Relaxed structures: WZrS3Se

In a sheet of WZrS3Se, a fraction x of the Se atoms was replaced by Te. Every composition used one cell of 12 atoms with 2 of these sites, and the atoms and the in-plane lattice relaxed.

A sheet of W2Zr2S6TeSe, relaxed in PBEsol (VASP):
12
Lattice="3.3605 5.9221 0 -6.7209 0 0 0 0 16.3385" pbc="T T F"
S -3.35 4.057 6.501
S -0.01 4.057 6.501
S -1.68 0.909 6.647
S -5.041 0.874 6.712
Zr -1.68 3.044 8.096
Zr 1.68 3.064 8.057
W 0.047 5.855 8.135
W 3.313 5.855 8.135
S -3.374 4.002 9.701
S 0.014 4.002 9.701
Se -1.68 0.904 9.815
Te -5.041 0.883 10.027

A sheet of WZrS3Te, relaxed in PBEsol (VASP):
12
Lattice="3.3889 5.9626 0 -6.7777 0 0 0 0 16.3763" pbc="T T F"
S -3.389 4.091 6.5
S 0 4.091 6.5
S -5.083 0.899 6.71
S -1.694 0.899 6.71
Zr -1.694 3.082 8.06
Zr 1.694 3.082 8.06
W -3.389 5.888 8.136
W 0 5.888 8.136
S -3.389 4.017 9.685
S 0 4.017 9.685
Te -5.083 0.905 10.035
Te -1.694 0.905 10.035
